Monoclinic CsPdBr3 from first principles

The starting structure is a calculated one from the Alexandria database (agm003705122).

Method
Structure relaxed by r2SCAN in the program VASP. Also run on that structure: the hybrid HSE06 (VASP). Relaxed separately: PBEsol (Quantum ESPRESSO).

Computing times, on virtual CPUs of a shared Intel Xeon server
Method | k-points | One run
r2SCAN (VASP) | 4×4×3 | not given
r2SCAN (GPAW) | 4×4×3 | 8.8 min on 8 CPUs
PBEsol (Quantum ESPRESSO) | 4×4×3 | not given
HSE06 (VASP) | 2×2×2 | not given
One run is the wall time to compute the 10-atom cell from scratch, at fixed geometry with those k-points, plus any analysis of its bands, orbitals and charges, which differs between methods. Semilocal runs correct the energies, forces and stresses of HSE06 (VASP) for a coarse k-mesh, and a single run's time leaves them out.

The formation energy's elemental references include the Br2 molecule. The HSE06 k-mesh is coarse, which can put its gap about 0.05 eV off.

Structure
The crystal is monoclinic (C2/c). Its primitive cell in JSON:
{"lattice_angstrom": [[3.8195, -6.1948, -0.0296], [3.8195, 6.1948, -0.0296], [-0.5006, 0.0, 7.476]], "species": ["Br", "Br", "Br", "Br", "Br", "Br", "Pd", "Pd", "Cs", "Cs"], "fractional": [[0.1283, 0.8717, 0.75], [0.8717, 0.1283, 0.25], [0.838, 0.6495, 0.3528], [0.162, 0.3505, 0.6472], [0.3505, 0.162, 0.1472], [0.6495, 0.838, 0.8528], [0.0, 0.0, 0.5], [0.0, 0.0, 0.0], [0.6593, 0.3407, 0.75], [0.3407, 0.6593, 0.25]]}

Properties
Method | Band gap (eV) | Formation energy (eV/atom) | Volume per atom (Å³) | Harmonic-mean electron mass (m_e)
r2SCAN | 1.17 | −1.210 | 35.36 | 0.864
HSE06 | 2.35 | n/a | n/a | 0.837
PBEsol | 0.94 | −1.066 | 33.92 | 0.738

In r2SCAN the gap is nearly direct; the valence edge is mainly Pd d and Br p; the conduction edge is mainly Pd d and Br p.

Stability
At 0 K, the machine-learned potential PET-OMAD-S finds no imaginary vibration in a supercell of 80 atoms.